Relaxed structures: La2Pt3Al4Sn

In La2Pt3Al4Sn, one Sn atom in 4 was replaced by Ga, Ge or Pb. All runs used one cell of 40 atoms, in which the atoms and the lattice relaxed.

La2Pt3Al4Sn (P-4m2), relaxed in PBEsol:
{"group": "P-4m2", "cell": {"a": 4.343, "c": 10.595}, "sites": [["Al", "1c", 0.5, 0.5, 0.5], ["Al", "1d", 0, 0, 0.5], ["Al", "2g", 0, 0.5, 0.1471], ["La", "2g", 0, 0.5, 0.7431], ["Pt", "1a", 0, 0, 0], ["Pt", "2g", 0, 0.5, 0.3771], ["Sn", "1b", 0.5, 0.5, 0]]}

La2Pt3Al4Sn (P-4m2), relaxed in HSE06:
{"group": "P-4m2", "cell": {"a": 4.377, "c": 10.605}, "sites": [["Al", "1c", 0.5, 0.5, 0.5], ["Al", "1d", 0, 0, 0.5], ["Al", "2g", 0, 0.5, 0.148], ["La", "2g", 0, 0.5, 0.743], ["Pt", "1a", 0, 0, 0], ["Pt", "2g", 0, 0.5, 0.3785], ["Sn", "1b", 0.5, 0.5, 0]]}

La2Pt3Al4Sn (P-4m2), relaxed in HSEsol:
{"group": "P-4m2", "cell": {"a": 4.342, "c": 10.543}, "sites": [["Al", "1c", 0.5, 0.5, 0.5], ["Al", "1d", 0, 0, 0.5], ["Al", "2g", 0, 0.5, 0.1478], ["La", "2g", 0, 0.5, 0.7432], ["Pt", "1a", 0, 0, 0], ["Pt", "2g", 0, 0.5, 0.3782], ["Sn", "1b", 0.5, 0.5, 0]]}

Ga substituting for Sn in La2Pt3Al4Sn (P-4m2), 1 in 4, relaxed in r2SCAN:
{"group": "I-4m2", "cell": {"a": 8.75, "c": 21.136}, "sites": [["Al", "2c", 0, 0.5, 0.25], ["Al", "2d", 0, 0.5, 0.75], ["Al", "4e", 0, 0, 0.2493], ["Al", "8h", 0.2495, 0.2505, 0.75], ["Al", "8i", 0, 0.2393, 0.9305], ["Al", "8i", 0, 0.2501, 0.4263], ["Ga", "2a", 0, 0, 0], ["La", "8i", 0, 0.2485, 0.1266], ["La", "8i", 0, 0.2535, 0.6278], ["Pt", "8g", 0.2496, 0.2496, 0.5], ["Pt", "8i", 0, 0.2491, 0.3107], ["Pt", "8i", 0, 0.2506, 0.8129], ["Sn", "2b", 0, 0, 0.5], ["Sn", "4f", 0, 0.5, 0.5006]]}

Ga substituting for Sn in La2Pt3Al4Sn (P-4m2), 1 in 4, relaxed in PBEsol:
{"group": "I-4m2", "cell": {"a": 8.67, "c": 21.091}, "sites": [["Al", "2c", 0, 0.5, 0.25], ["Al", "2d", 0, 0.5, 0.75], ["Al", "4e", 0, 0, 0.2491], ["Al", "8h", 0.2493, 0.2507, 0.75], ["Al", "8i", 0, 0.2387, 0.9301], ["Al", "8i", 0, 0.2503, 0.4262], ["Ga", "2a", 0, 0, 0], ["La", "8i", 0, 0.2491, 0.1269], ["La", "8i", 0, 0.2534, 0.6279], ["Pt", "8g", 0.2496, 0.2496, 0.5], ["Pt", "8i", 0, 0.249, 0.311], ["Pt", "8i", 0, 0.2508, 0.8132], ["Sn", "2b", 0, 0, 0.5], ["Sn", "4f", 0, 0.5, 0.5009]]}

Ga substituting for Sn in La2Pt3Al4Sn (P-4m2), 1 in 4, relaxed in HSE06:
{"group": "I-4m2", "cell": {"a": 8.724, "c": 21.176}, "sites": [["Al", "2c", 0, 0.5, 0.25], ["Al", "2d", 0, 0.5, 0.75], ["Al", "4e", 0, 0, 0.2493], ["Al", "8h", 0.2495, 0.2505, 0.75], ["Al", "8i", 0, 0.2398, 0.9294], ["Al", "8i", 0, 0.2501, 0.4255], ["Ga", "2a", 0, 0, 0], ["La", "8i", 0, 0.2489, 0.1274], ["La", "8i", 0, 0.2532, 0.6284], ["Pt", "8g", 0.2497, 0.2497, 0.5], ["Pt", "8i", 0, 0.2491, 0.3104], ["Pt", "8i", 0, 0.2507, 0.8124], ["Sn", "2b", 0, 0, 0.5], ["Sn", "4f", 0, 0.5, 0.5006]]}

Ga substituting for Sn in La2Pt3Al4Sn (P-4m2), 1 in 4, relaxed in HSEsol:
{"group": "I-4m2", "cell": {"a": 8.656, "c": 21.05}, "sites": [["Al", "2c", 0, 0.5, 0.25], ["Al", "2d", 0, 0.5, 0.75], ["Al", "4e", 0, 0, 0.2493], ["Al", "8h", 0.2495, 0.2505, 0.75], ["Al", "8i", 0, 0.2395, 0.9296], ["Al", "8i", 0, 0.2501, 0.4257], ["Ga", "2a", 0, 0, 0], ["La", "8i", 0, 0.249, 0.1273], ["La", "8i", 0, 0.2533, 0.6283], ["Pt", "8g", 0.2495, 0.2495, 0.5], ["Pt", "8i", 0, 0.2491, 0.3106], ["Pt", "8i", 0, 0.2507, 0.8126], ["Sn", "2b", 0, 0, 0.5], ["Sn", "4f", 0, 0.5, 0.5006]]}

Ge substituting for Sn in La2Pt3Al4Sn (P-4m2), 1 in 4, relaxed in r2SCAN:
{"group": "I-4m2", "cell": {"a": 8.755, "c": 21.106}, "sites": [["Al", "2c", 0, 0.5, 0.25], ["Al", "2d", 0, 0.5, 0.75], ["Al", "4e", 0, 0, 0.2489], ["Al", "8h", 0.2487, 0.2513, 0.75], ["Al", "8i", 0, 0.2412, 0.9309], ["Al", "8i", 0, 0.2495, 0.4257], ["Ge", "2a", 0, 0, 0], ["La", "8i", 0, 0.2488, 0.1269], ["La", "8i", 0, 0.2534, 0.6282], ["Pt", "8g", 0.2472, 0.2472, 0.5], ["Pt", "8i", 0, 0.249, 0.3102], ["Pt", "8i", 0, 0.25, 0.8135], ["Sn", "2b", 0, 0, 0.5], ["Sn", "4f", 0, 0.5, 0.0003]]}

Ge substituting for Sn in La2Pt3Al4Sn (P-4m2), 1 in 4, relaxed in PBEsol:
{"group": "I-4m2", "cell": {"a": 8.68, "c": 21.045}, "sites": [["Al", "2c", 0, 0.5, 0.25], ["Al", "2d", 0, 0.5, 0.75], ["Al", "4e", 0, 0, 0.2489], ["Al", "8h", 0.2487, 0.2513, 0.75], ["Al", "8i", 0, 0.2409, 0.9305], ["Al", "8i", 0, 0.2496, 0.4257], ["Ge", "2a", 0, 0, 0], ["La", "8i", 0, 0.2489, 0.127], ["La", "8i", 0, 0.2534, 0.6282], ["Pt", "8g", 0.2477, 0.2477, 0.5], ["Pt", "8i", 0, 0.249, 0.3105], ["Pt", "8i", 0, 0.2502, 0.8137], ["Sn", "2b", 0, 0, 0.5], ["Sn", "4f", 0, 0.5, 0]]}

Ge substituting for Sn in La2Pt3Al4Sn (P-4m2), 1 in 4, relaxed in HSE06:
{"group": "I-4m2", "cell": {"a": 8.75, "c": 21.053}, "sites": [["Al", "2c", 0, 0.5, 0.25], ["Al", "2d", 0, 0.5, 0.75], ["Al", "4e", 0, 0, 0.2489], ["Al", "8h", 0.2486, 0.2514, 0.75], ["Al", "8i", 0, 0.2414, 0.9303], ["Al", "8i", 0, 0.2495, 0.4253], ["Ge", "2a", 0, 0, 0], ["La", "8i", 0, 0.2488, 0.1268], ["La", "8i", 0, 0.2533, 0.6282], ["Pt", "8g", 0.2474, 0.2474, 0.5], ["Pt", "8i", 0, 0.249, 0.3097], ["Pt", "8i", 0, 0.2499, 0.813], ["Sn", "2b", 0, 0, 0.5], ["Sn", "4f", 0, 0.5, 0.0002]]}

Ge substituting for Sn in La2Pt3Al4Sn (P-4m2), 1 in 4, relaxed in HSEsol:
{"group": "I-4m2", "cell": {"a": 8.685, "c": 20.922}, "sites": [["Al", "2c", 0, 0.5, 0.25], ["Al", "2d", 0, 0.5, 0.75], ["Al", "4e", 0, 0, 0.2489], ["Al", "8h", 0.2486, 0.2514, 0.75], ["Al", "8i", 0, 0.2414, 0.9303], ["Al", "8i", 0, 0.2495, 0.4254], ["Ge", "2a", 0, 0, 0], ["La", "8i", 0, 0.2488, 0.1267], ["La", "8i", 0, 0.2533, 0.6281], ["Pt", "8g", 0.2473, 0.2473, 0.5], ["Pt", "8i", 0, 0.249, 0.3098], ["Pt", "8i", 0, 0.2499, 0.8131], ["Sn", "2b", 0, 0, 0.5], ["Sn", "4f", 0, 0.5, 0.0001]]}

Pb substituting for Sn in La2Pt3Al4Sn (P-4m2), 1 in 4, relaxed in r2SCAN:
{"group": "I-4m2", "cell": {"a": 8.784, "c": 21.239}, "sites": [["Al", "2c", 0, 0.5, 0.25], ["Al", "2d", 0, 0.5, 0.75], ["Al", "4e", 0, 0, 0.2498], ["Al", "8h", 0.2497, 0.2503, 0.75], ["Al", "8i", 0, 0.2497, 0.4262], ["Al", "8i", 0, 0.2534, 0.9263], ["La", "8i", 0, 0.2494, 0.6287], ["La", "8i", 0, 0.2503, 0.1287], ["Pb", "2a", 0, 0, 0], ["Pt", "8g", 0.2453, 0.2453, 0.5], ["Pt", "8i", 0, 0.2499, 0.8112], ["Pt", "8i", 0, 0.2501, 0.3108], ["Sn", "2b", 0, 0, 0.5], ["Sn", "4f", 0, 0.5, 0.0007]]}

Pb substituting for Sn in La2Pt3Al4Sn (P-4m2), 1 in 4, relaxed in PBEsol:
{"group": "I-4m2", "cell": {"a": 8.709, "c": 21.169}, "sites": [["Al", "2c", 0, 0.5, 0.25], ["Al", "2d", 0, 0.5, 0.75], ["Al", "4e", 0, 0, 0.2498], ["Al", "8h", 0.2496, 0.2504, 0.75], ["Al", "8i", 0, 0.2496, 0.4259], ["Al", "8i", 0, 0.2535, 0.9262], ["La", "8i", 0, 0.2494, 0.6286], ["La", "8i", 0, 0.2503, 0.1288], ["Pb", "2a", 0, 0, 0], ["Pt", "8g", 0.2456, 0.2456, 0.5], ["Pt", "8i", 0, 0.2499, 0.8114], ["Pt", "8i", 0, 0.25, 0.3109], ["Sn", "2b", 0, 0, 0.5], ["Sn", "4f", 0, 0.5, 0.0009]]}

Pb substituting for Sn in La2Pt3Al4Sn (P-4m2), 1 in 4, relaxed in HSE06:
{"group": "I-4m2", "cell": {"a": 8.776, "c": 21.188}, "sites": [["Al", "2c", 0, 0.5, 0.25], ["Al", "2d", 0, 0.5, 0.75], ["Al", "4e", 0, 0, 0.2498], ["Al", "8h", 0.2496, 0.2504, 0.75], ["Al", "8i", 0, 0.2496, 0.4256], ["Al", "8i", 0, 0.2533, 0.9258], ["La", "8i", 0, 0.2494, 0.6287], ["La", "8i", 0, 0.2503, 0.1287], ["Pb", "2a", 0, 0, 0], ["Pt", "8g", 0.2453, 0.2453, 0.5], ["Pt", "8i", 0, 0.2499, 0.8107], ["Pt", "8i", 0, 0.2501, 0.3103], ["Sn", "2b", 0, 0, 0.5], ["Sn", "4f", 0, 0.5, 0.0007]]}

Pb substituting for Sn in La2Pt3Al4Sn (P-4m2), 1 in 4, relaxed in HSEsol:
{"group": "I-4m2", "cell": {"a": 8.707, "c": 21.064}, "sites": [["Al", "2c", 0, 0.5, 0.25], ["Al", "2d", 0, 0.5, 0.75], ["Al", "4e", 0, 0, 0.2498], ["Al", "8h", 0.2496, 0.2504, 0.75], ["Al", "8i", 0, 0.2496, 0.4257], ["Al", "8i", 0, 0.2533, 0.9259], ["La", "8i", 0, 0.2495, 0.6286], ["La", "8i", 0, 0.2502, 0.1286], ["Pb", "2a", 0, 0, 0], ["Pt", "8g", 0.2455, 0.2455, 0.5], ["Pt", "8i", 0, 0.2498, 0.8109], ["Pt", "8i", 0, 0.2501, 0.3105], ["Sn", "2b", 0, 0, 0.5], ["Sn", "4f", 0, 0.5, 0.0007]]}
